Computed properties of NiRh2 (I4/mmm)

NiRh2 was built from NiCu2 (I4/mmm; itself made from Cu by substitution) by replacing Cu by Rh.

PBEsol: plane-wave DFT (VASP), gave the structure
MACE-MPA-0: machine-learned potential, relaxed for itself

Computing times, on virtual CPUs of a shared server
Method | k-points | One run
PBEsol (VASP) | 16×16×16 | 97 s on 1 CPU
LAK (VASP) | 16×16×16 | 6.2 min on 2 CPUs
MACE-MPA-0 | n/a | under 1 s on 1 CPU
One run is the wall time to compute the 3-atom cell from scratch, at fixed geometry with those k-points, plus any analysis of its bands, orbitals and charges, which differs between methods.

The properties listed below are for a state with no moment on Ni. The plasma energy is the unscreened one, from the bands' slopes on the Fermi surface, which was sampled on a fine grid of its own, and not on the k-mesh. It is not the plasmon's energy, which is shifted by transitions between bands. Among metals that have been measured, Drude fits to optical data mostly come within 10% of such values for simple and noble metals. They are up to about 40% lower for transition metals and their compounds, and lower still for strongly correlated ones. The mean over directions is a root mean square. The product ρλ of resistivity and mean free path follows from the Fermi surface alone, which was sampled on a fine grid of its own, and not on the k-mesh. It assumes one mean free path λ for all electrons, and gives neither ρ nor λ by itself. The smaller it is, the less resistivity a thin film's or wire's surfaces add. As a guide to real films it is rough: among metals that have been measured, fits to resistivity against thickness match it for some, and are larger for most, at times tenfold. The mean over directions is a harmonic one.

The crystal is tetragonal (I4/mmm). Its primitive cell in JSON:
{"lattice_angstrom": [[0.0, -2.6481, 0.0], [-2.6481, 0.0, 0.0], [1.3241, -1.3241, -5.3628]], "species": ["Ni", "Rh", "Rh"], "fractional": [[0.0, 0.0, 0.0], [0.6624, 0.3376, 0.6752], [0.3376, 0.6624, 0.3248]]}

Method | Formation energy (eV/atom) | Volume per atom (Å³) | Drude plasma energy (mean over directions), in eV | Resistivity times mean free path, ρλ (mean over directions), in 10⁻¹⁶ Ω m²
PBEsol | 0.049 | 12.54 | 7.56 | 3.83
MACE-MPA-0 | 0.043 | 13.27 | n/a | n/a

It has no band gap in PBEsol, and the states at the Fermi level are mainly Rh d and Ni d.

At 0 K, MACE-MPA-0 finds no imaginary vibration in a supercell of 48 atoms. In PBEsol it is unstable against its elements.